Computed properties of Pb2CuO2ClBr (I4mm)

Pb2CuO2ClBr was built from Sr2CuO2ClBr (I4mm) by replacing Sr by Pb.

We optimised the atoms and lattice with plane-wave r2SCAN in VASP, keeping the symmetry. For comparison we relaxed it with PBEsol (VASP), the machine-learned potential MACE-MPA-0 and GAM (VASP).

Computing times, on virtual CPUs of a shared Intel Xeon server
Method | k-points | One run
r2SCAN (VASP) | 10×10×10 | not given
r2SCAN (GPAW) | 10×10×10 | 39 min on 8 CPUs
PBEsol (VASP) | 10×10×10 | not given
GAM (VASP) | 10×10×10 | not given
rSCAN (VASP) | 10×10×10 | not given
MACE-MPA-0 | n/a | under 1 s on 1 CPU
PBEsol+DMFT (w2dynamics) | 10×10×10 | not given
One run is the wall time to compute the 7-atom cell from scratch, at fixed geometry with those k-points, plus any analysis of its bands, orbitals and charges, which differs between methods. DMFT's k-points and times are for primitive cells, which can have fewer atoms, and one run covers its bands and all the iterations of its loop.

The formation energy's elemental references include the Br2 molecule. GAM is a nonseparable gradient functional of the Minnesota family, made for molecules, including those with transition metals. The density of states is a broadened average over interpolated bands, and can be 20% or more from the value at the Fermi level itself.

The crystal is tetragonal (I4mm). Its primitive cell in POSCAR format:
Pb2CuO2ClBr
1.0
0 -3.9846 0
-3.9846 0 0
1.9923 -1.9923 -8.5404
O Cl Cu Br Pb
2 1 1 1 2
Direct
0.5998 0.9002 0.8004
0.0998 0.4002 0.8004
0.7681 0.2319 0.4639
0.6004 0.3996 0.7992
0.4155 0.5845 0.1689
0 0 0
0.2011 0.7989 0.5977

Property | Method and value
Formation energy (eV/atom) | r2SCAN gives −1.117, PBEsol gives −0.991, MACE-MPA-0 gives −1.050, GAM gives −0.834
Volume per atom (Å³) | r2SCAN gives 19.37, PBEsol gives 18.66, MACE-MPA-0 gives 21.13, GAM gives 21.36
Bulk modulus (GPa) | MACE-MPA-0 gives 26
Density of states at E_F (states/eV per atom) | r2SCAN gives 0.14, PBEsol gives 0.16, GAM gives 0.19

It has no band gap in r2SCAN, and the states at the Fermi level are mainly Cu d. The hybrid HSE06 in the program VASP has no result, as it failed a test of convergence. Dynamical mean-field theory (PBEsol+DMFT in w2dynamics; U = 9.4 eV and J = 0.98 eV on Cu d; a static U of 3 eV on Br p and 4 eV on Cl p and 8 eV on O p) describes the paramagnet at 600 K. Such results depend on U and J, and a gap is typically 0.6 eV off. The paramagnet is an insulator, whose states are 65% Cu d just below the gap and 81% just above. It has a gap of about 1.7 eV and unscreened d moments of up to 0.8 μB.

At 0 K, MACE-MPA-0 finds it unstable, with imaginary vibration in a supercell of 28 atoms (down to 55i cm⁻¹).